Pb6Mg4Se4TeS5 (Pm)

Pb6Mg4Se4TeS5 was derived from Pb3Sn2Se2Te3 (R3m; itself made from PbTe by substitution) by replacing 83.3% of the Te by S in an ordered pattern, then replacing Sn by Mg.

Method
The geometry is from r2SCAN (VASP, 500 eV cutoff) under symmetry constraints. Single-point runs followed with the hybrid HSE06 (VASP).

Computing times, on virtual CPUs of a shared Intel Xeon server
Method | k-points | One run
r2SCAN (VASP) | 5×3×1 | not given
r2SCAN (GPAW) | 5×3×1 | 34 min on 8 CPUs
HSE06 (VASP) | 3×2×1 | not given
One run is the wall time to compute the 20-atom cell from scratch, at fixed geometry with those k-points, plus any analysis of its bands, orbitals and charges, which differs between methods.

Spin-orbit coupling is left out of the properties listed below, though the crystal holds Pb and Te. The formation energy's elemental references include the S8 molecule.

Structure
The crystal is monoclinic (Pm). Its primitive cell in fractional coordinates:
a, b, c = 4.084, 7.212, 17.26 Å; α, β, γ = 98.46°, 90°, 90°
Se 0.5 0.9102 0.2239
Se 0 0.4159 0.2239
Se 0.5 0.0932 0.7908
Se 0 0.5832 0.7947
Mg 0 0.0863 0.3096
Mg 0.5 0.6255 0.3111
Mg 0.5 0.9892 0.4989
Mg 0 0.5586 0.4869
S 0 0.9988 0.007
S 0.5 0.4997 0.0067
S 0 0.8073 0.3976
S 0 0.1591 0.5808
S 0.5 0.6959 0.5691
Te 0.5 0.304 0.4058
Pb 0 0.7005 0.1093
Pb 0.5 0.2092 0.1118
Pb 0 0.8884 0.6831
Pb 0.5 0.3805 0.6811
Pb 0 0.2973 0.9038
Pb 0.5 0.797 0.9042

Properties
Property | r2SCAN | HSE06
Band gap (eV) | 0.75 | 0.92
Formation energy (eV/atom) | −0.927 | n/a
Volume per atom (Å³) | 25.14 | n/a
Harmonic-mean electron mass (m_e) | 0.333 | n/a

In r2SCAN the gap is indirect; the valence edge is mainly Se p, S p and Pb s. PBEsol in the program VASP disagrees on the band gap, giving 0.32 eV. Local-orbital PBEsol in the program GPAW disagrees on the band gap, giving 0.45 eV. mBJ in the program VASP has no result, as it failed a test of convergence.

Stability
At 0 K, the machine-learned potential PET-MAD-S 1.6 finds no imaginary vibration in a supercell of 40 atoms.